PdPt2Ni3Ge2Si (Pm)

PdPt2Ni3Ge2Si was derived from Pt3Ni3Ge2Si (Pm; itself made from Pt2Ge by substitution) by replacing 33.3% of the Pt by Pd in an ordered pattern.

Structure relaxed by PBEsol in the program GPAW. Relaxed separately: the machine-learned potential PET-OMat-S and RPBE (VASP).

Computing times, on virtual CPUs of a shared server
Method | k-points | One run
PBEsol (GPAW) | 6×9×5 | 3.2 min on 8 CPUs
RPBE (VASP) | 6×9×5 | not given
r2SCAN (VASP) | 6×9×5 | not given
PET-OMat-S | n/a | under 1 s on 1 CPU
One run is the wall time to compute the 9-atom cell from scratch, at fixed geometry with those k-points, plus any analysis of its bands, orbitals and charges, which differs between methods.

The density of states is a broadened average over interpolated bands, and can be 20% or more from the value at the Fermi level itself. The properties listed below are for a state with no moment on Ni. The k-mesh alone can make changes of about 3% in the density of states, so its trend here is hardly resolved.

Property | PBEsol | PET-OMat-S | RPBE
Formation energy (eV/atom) | −0.486 | −0.445 | −0.435
Volume per atom (Å³) | 13.26 | 13.73 | 14.12
Bulk modulus (GPa) | n/a | 172 | n/a
Density of states within 0.4 eV of E_F (states/eV per atom) | 0.27 | n/a | 0.31

It has no band gap in PBEsol.

At 0 K, PET-OMat-S finds no imaginary vibration in a supercell of 72 atoms. Its PBEsol energy of mixing from Pt3Ni3Ge2Si and Pd3Ni3Ge2Si in the Pm structure is −11 meV/atom.

The crystal is monoclinic (Pm). Its primitive cell in POSCAR format:
PdPt2Ni3Ge2Si
1.0
6.2171 0 0.0199
0 3.4869 0
-3.0537 0 5.4967
Si Ni Ge Pd Pt
1 3 2 1 2
Direct
0.6768 0 0.3447
0.6256 0.5 0.5935
0.9948 0 0.7367
0.7396 0 0.0023
0.3448 0 0.6814
0.9795 0.5 0.9796
0.406 0.5 0.0015
0.964 0.5 0.39
0.2689 0 0.2703